Relaxed structures: Ga2S3

In Ga2S3, one Ga atom in 16 was replaced by Al or Zn. All runs used one cell of 40 atoms, in which the atoms and the lattice relaxed.

Ga2S3 (I41md), relaxed in r2SCAN+D3(BJ)-ATM:
{"group": "I4_1md", "cell": {"a": 6.742, "c": 10.548}, "sites": [["Ga", "8b", 0, 0.2333, 0.9997], ["S", "4a", 0, 0, 0.6263], ["S", "8b", 0, 0.2498, 0.2157]]}

Al substituting for Ga in Ga2S3 (I41md), 1 in 16, relaxed in r2SCAN:
40
Lattice="-6.7789 -6.7723 0.0019 -6.7789 6.7723 -0.0019 0 -6.7692 -10.6379" pbc="T T T"
S -10.168 -3.377 -9.275
S -3.389 -3.389 -9.27
S -6.781 -11.843 -8.354
S -6.776 -8.472 -8.358
S -6.777 -5.071 -8.356
S -6.782 -1.7 -8.36
Ga -8.357 -10.154 -7.98
Ga -5.197 -10.16 -7.981
Ga -8.361 -3.388 -7.983
Ga -5.201 -3.382 -7.982
S -10.168 -6.79 -6.579
S -3.389 -6.761 -6.608
S -11.853 -3.386 -5.699
S -8.483 -3.386 -5.699
S -5.072 -3.37 -5.695
S -1.707 -3.37 -5.695
Ga -10.168 -4.967 -5.316
Ga -3.389 -4.956 -5.313
Ga -10.168 -1.804 -5.324
Al -3.389 -1.833 -5.323
S -6.776 -6.764 -3.952
S -6.782 0.008 -3.954
S -3.389 -1.677 -3.061
S -10.168 -5.078 -3.028
S -3.389 -5.082 -3.03
S -10.168 -1.681 -3.04
Ga -11.748 0.003 -2.661
Ga -8.588 0.003 -2.661
Ga -4.969 0.006 -2.668
Ga -1.81 0.006 -2.668
S -6.782 -3.391 -1.294
S -6.776 3.382 -1.296
S -11.872 -0.002 -0.377
S -8.465 -0.002 -0.377
S -5.091 -0.005 -0.383
S -1.688 -0.005 -0.383
Ga -6.782 -5.197 -0.001
Ga -6.778 -1.582 -0.005
Ga -6.776 1.575 -0.003
Ga -6.78 5.191 -0.007

Al substituting for Ga in Ga2S3 (I41md), 1 in 16, relaxed in PBEsol:
40
Lattice="-6.7349 -6.7274 0.003 -6.7349 6.7274 -0.003 0 -6.7228 -10.5888" pbc="T T T"
S -10.102 -3.353 -9.258
S -3.367 -3.359 -9.249
S -6.738 -11.781 -8.304
S -6.731 -8.396 -8.307
S -6.732 -5.053 -8.307
S -6.739 -1.668 -8.31
Ga -8.306 -10.084 -7.94
Ga -5.16 -10.092 -7.944
Ga -8.31 -3.364 -7.947
Ga -5.164 -3.356 -7.943
S -10.102 -6.742 -6.578
S -3.367 -6.714 -6.6
S -11.794 -3.363 -5.662
S -8.411 -3.363 -5.662
S -5.06 -3.348 -5.655
S -1.675 -3.348 -5.655
Ga -10.102 -4.936 -5.291
Ga -3.367 -4.923 -5.286
Ga -10.102 -1.788 -5.3
Al -3.367 -1.816 -5.3
S -6.732 -6.721 -3.958
S -6.737 0.006 -3.961
S -10.102 -5.027 -3.003
S -3.367 -5.03 -3.003
S -10.102 -1.689 -3.015
S -3.367 -1.687 -3.033
Ga -4.939 0.004 -2.656
Ga -1.795 0.004 -2.656
Ga -11.675 0.002 -2.648
Ga -8.529 0.002 -2.648
S -6.739 -3.368 -1.312
S -6.73 3.359 -1.315
S -11.777 -0.002 -0.364
S -8.428 -0.002 -0.364
S -5.04 -0.005 -0.37
S -1.695 -0.005 -0.37
Ga -6.739 -5.16 0
Ga -6.734 -1.574 -0.003
Ga -6.731 1.567 -0.003
Ga -6.736 5.153 -0.006

Al substituting for Ga in Ga2S3 (I41md), 1 in 16, relaxed in r2SCAN+D3(BJ)-ATM:
40
Lattice="-6.7427 -6.7359 0.002 -6.7427 6.7359 -0.002 0 -6.7328 -10.5429" pbc="T T T"
S -10.114 -3.362 -9.216
S -3.371 -3.369 -9.211
S -6.746 -11.79 -8.266
S -6.739 -8.417 -8.27
S -6.74 -5.054 -8.268
S -6.746 -1.681 -8.272
Ga -8.314 -10.1 -7.91
Ga -5.168 -10.107 -7.911
Ga -8.318 -3.371 -7.913
Ga -5.171 -3.364 -7.912
S -3.371 -6.724 -6.572
S -10.114 -6.753 -6.545
S -11.8 -3.367 -5.635
S -8.428 -3.367 -5.635
S -5.055 -3.351 -5.631
S -1.688 -3.351 -5.631
Ga -10.114 -4.941 -5.269
Ga -3.371 -4.929 -5.265
Ga -10.114 -1.792 -5.278
Al -3.371 -1.821 -5.277
S -6.74 -6.727 -3.941
S -6.746 0.008 -3.943
S -10.114 -5.041 -2.988
S -3.371 -5.044 -2.989
S -10.114 -1.682 -3
S -3.371 -1.678 -3.021
Ga -11.687 0.004 -2.638
Ga -8.541 0.004 -2.638
Ga -4.944 0.006 -2.646
Ga -1.799 0.006 -2.646
S -6.746 -3.373 -1.307
S -6.74 3.363 -1.309
S -11.799 -0.002 -0.36
S -8.429 -0.002 -0.36
S -5.054 -0.005 -0.367
S -1.688 -0.005 -0.367
Ga -6.746 -5.169 -0.002
Ga -6.742 -1.575 -0.006
Ga -6.739 1.567 -0.004
Ga -6.744 5.161 -0.008

Al substituting for Ga in Ga2S3 (I41md), 1 in 16, relaxed in HSE06:
40
Lattice="-6.7976 -6.7892 0.004 -6.7976 6.7892 -0.004 0 -6.7829 -10.7205" pbc="T T T"
S -10.196 -3.387 -9.33
S -3.399 -3.39 -9.323
S -6.802 -11.86 -8.428
S -6.793 -8.498 -8.432
S -6.793 -5.071 -8.432
S -6.802 -1.709 -8.436
Ga -8.381 -10.173 -8.037
Ga -5.211 -10.184 -8.04
Ga -8.384 -3.394 -8.044
Ga -5.214 -3.384 -8.041
S -10.196 -6.81 -6.612
S -3.399 -6.776 -6.638
S -11.877 -3.394 -5.755
S -8.516 -3.394 -5.755
S -5.077 -3.373 -5.748
S -1.72 -3.373 -5.748
Ga -10.196 -4.98 -5.356
Ga -10.196 -1.807 -5.363
Al -3.399 -1.835 -5.363
Ga -3.399 -4.965 -5.35
S -6.794 -6.781 -3.965
S -6.801 0.008 -3.969
S -10.196 -5.1 -3.063
S -3.399 -5.102 -3.062
S -10.196 -1.676 -3.074
S -3.399 -1.674 -3.099
Ga -11.782 0.004 -2.68
Ga -8.611 0.004 -2.68
Ga -4.983 0.004 -2.69
Ga -1.814 0.004 -2.69
S -6.803 -3.4 -1.286
S -6.792 3.39 -1.29
S -11.914 -0.001 -0.391
S -8.479 -0.001 -0.391
S -5.113 -0.006 -0.399
S -1.684 -0.006 -0.399
Ga -6.803 -5.21 0.003
Ga -6.797 -1.586 -0.002
Ga -6.792 1.579 -0.001
Ga -6.798 5.203 -0.006

Zn substituting for Ga in Ga2S3 (I41md), 1 in 16, relaxed in r2SCAN:
40
Lattice="-6.7466 -6.7728 -0.0176 -6.7466 6.7728 0.0176 0 -6.8005 -10.7106" pbc="T T T"
Ga -6.744 -8.375 -10.704
Ga -6.749 -1.602 -10.687
S -3.373 -3.474 -9.336
S -10.12 -3.335 -9.32
S -6.717 -11.875 -8.441
S -6.771 -8.503 -8.423
S -6.776 -5.102 -8.423
S -6.722 -1.73 -8.405
Ga -8.333 -10.214 -8.034
Ga -5.173 -10.169 -8.042
Ga -8.32 -3.396 -8.024
Ga -5.161 -3.442 -8.016
S -3.373 -6.796 -6.667
S -10.12 -6.722 -6.714
S -5.053 -3.432 -5.757
S -1.693 -3.432 -5.757
S -11.805 -3.387 -5.734
S -8.435 -3.387 -5.734
Ga -10.12 -4.997 -5.372
Ga -3.373 -4.977 -5.381
Zn -3.373 -1.753 -5.365
Ga -10.12 -1.807 -5.347
S -6.752 -6.791 -3.979
S -6.741 -0.018 -3.962
S -10.12 -5.107 -3.08
S -3.373 -5.102 -3.086
S -10.12 -1.696 -3.06
S -3.373 -1.7 -3.039
Ga -11.703 -0.006 -2.668
Ga -8.537 -0.006 -2.668
Ga -4.936 -0.048 -2.659
Ga -1.811 -0.048 -2.659
S -6.731 -3.373 -1.299
S -6.762 3.4 -1.282
S -11.802 -0.003 -0.386
S -8.438 -0.003 -0.386
S -5.073 0.018 -0.37
S -1.673 0.018 -0.37
Ga -6.732 -5.185 -0.014
Ga -6.761 1.588 0.003

Zn substituting for Ga in Ga2S3 (I41md), 1 in 16, relaxed in PBEsol:
40
Lattice="-6.6975 -6.7186 -0.0173 -6.6975 6.7186 0.0173 0 -6.7457 -10.6608" pbc="T T T"
Ga -6.683 -11.886 -10.672
Ga -6.694 -8.312 -10.653
Ga -6.712 -5.168 -10.655
Ga -6.701 -1.593 -10.636
S -3.349 -3.462 -9.315
S -10.046 -3.299 -9.299
S -6.668 -11.802 -8.388
S -6.723 -8.415 -8.372
S -6.727 -5.083 -8.371
S -6.672 -1.696 -8.355
Ga -8.276 -10.134 -7.992
Ga -5.133 -10.088 -8
Ga -8.262 -3.369 -7.983
Ga -5.119 -3.415 -7.975
S -10.046 -6.674 -6.709
S -3.349 -6.736 -6.66
S -11.74 -3.361 -5.694
S -8.352 -3.361 -5.694
S -5.035 -3.392 -5.716
S -1.663 -3.392 -5.716
Ga -3.349 -4.933 -5.353
Ga -10.046 -4.964 -5.349
Ga -10.046 -1.789 -5.322
Zn -3.349 -1.735 -5.344
S -6.702 -6.736 -3.988
S -6.693 -0.018 -3.97
S -10.046 -5.048 -3.056
S -3.349 -5.038 -3.057
S -10.046 -1.702 -3.034
S -3.349 -1.709 -3.028
Ga -11.621 -0.005 -2.654
Ga -8.472 -0.005 -2.654
Ga -4.904 -0.05 -2.65
Ga -1.794 -0.05 -2.65
S -6.679 -3.347 -1.319
S -6.716 3.372 -1.302
S -11.696 -0.004 -0.372
S -8.396 -0.004 -0.372
S -5.016 0.017 -0.36
S -1.682 0.017 -0.36

Zn substituting for Ga in Ga2S3 (I41md), 1 in 16, relaxed in r2SCAN+D3(BJ)-ATM:
40
Lattice="-6.7045 -6.7385 -0.0155 -6.7045 6.7385 0.0155 0 -6.7628 -10.6092" pbc="T T T"
Ga -6.701 -8.331 -10.603
Ga -6.708 -1.592 -10.587
S -3.352 -3.449 -9.272
S -10.057 -3.319 -9.26
S -6.677 -11.822 -8.345
S -6.727 -8.446 -8.327
S -6.732 -5.083 -8.329
S -6.682 -1.707 -8.312
Ga -8.282 -10.157 -7.955
Ga -5.139 -10.116 -7.965
Ga -8.27 -3.377 -7.95
Ga -5.127 -3.419 -7.94
S -10.057 -6.686 -6.679
S -3.352 -6.759 -6.624
S -11.742 -3.369 -5.667
S -8.371 -3.369 -5.667
S -5.032 -3.41 -5.686
S -1.673 -3.41 -5.686
Ga -10.057 -4.974 -5.323
Ga -3.352 -4.951 -5.326
Ga -10.057 -1.794 -5.295
Zn -3.352 -1.737 -5.318
S -6.709 -6.756 -3.968
S -6.7 -0.018 -3.952
S -10.057 -5.073 -3.038
S -3.352 -5.064 -3.038
S -10.057 -1.699 -3.015
S -3.352 -1.706 -3
Ga -4.905 -0.051 -2.641
Ga -1.8 -0.051 -2.641
Ga -11.63 -0.005 -2.645
Ga -8.483 -0.005 -2.645
S -6.69 -3.356 -1.31
S -6.719 3.383 -1.294
S -11.719 -0.003 -0.369
S -8.395 -0.003 -0.369
S -5.031 0.017 -0.356
S -1.674 0.017 -0.356
Ga -6.691 -5.156 -0.013
Ga -6.718 1.582 0.002
